Trigonal Na5Al2 from first principles

This crystal was built from Na5Sn2 (R-3m) by replacing Sn by Al.

We optimised the atoms and lattice with plane-wave r2SCAN, keeping the symmetry. For comparison we relaxed it with the hybrid HSE06 and PBEsol.

Computing times, on virtual CPUs of a shared AMD EPYC server
Method | k-points | One run
r2SCAN | 8×8×8 | 40 s on 1 CPU
PBEsol | 8×8×8 | 30 s on 1 CPU
HSE06 | 7×7×7 | 75 s on 6 CPUs
One run is the wall time to compute the 7-atom cell from scratch, at fixed geometry with those k-points, plus any analysis of its bands, orbitals and charges, which differs between methods.

The resistivity is only the part that phonons cause in a perfect, ordered crystal, by the Boltzmann equation with harmonic phonons and no thermal expansion. In tests, half of 74 compounds measured 1.1 to 2 times r2SCAN's value, or 1.2 to 2.1 times PBEsol's, in part from their defects. A quarter measured more, carbides often several times as much, and a few about a third less than was computed. The mean over directions is the inverse of the mean conductivity, and is near a polycrystal's value. HSE06 tends to make a metal's bands too wide and its moments too large, so a GGA is often nearer to measurement. The density of states is a broadened average over interpolated bands, and can be 20% or more from the value at the Fermi level itself.

Property | r2SCAN | HSE06 | PBEsol
Formation energy (eV/atom) | 0.107 | 0.127 | 0.143
Volume per atom (Å³) | 26.79 | 27.00 | 26.40
Resistivity from phonons at 300 K (mean over directions), in μΩ cm | 50.3 | n/a | 41.0
Bulk modulus (GPa) | n/a | 17 | 17
Density of states at E_F (states/eV per atom) | 0.46 | 0.40 | 0.49
Shear modulus (GPa) | n/a | 8 | 8

It has no band gap in r2SCAN, and the states at the Fermi level are mainly Al p. It has none in HSE06 either.

At 0 K, r2SCAN finds no imaginary vibration in a supercell of 56 atoms. In r2SCAN it is unstable against its elements.

The crystal is trigonal (R-3m). Its primitive cell in extended XYZ format, in Å:
7
Lattice="2.7196 4.7104 0 -2.7196 4.7104 0 0 -3.1403 7.3208" pbc="T T T"
Na 0 0 0
Na 0 0 3.238
Na 0 6.281 4.083
Na 0 0 6.387
Na 0 6.281 0.934
Al 0 3.14 2.367
Al 0 3.14 4.954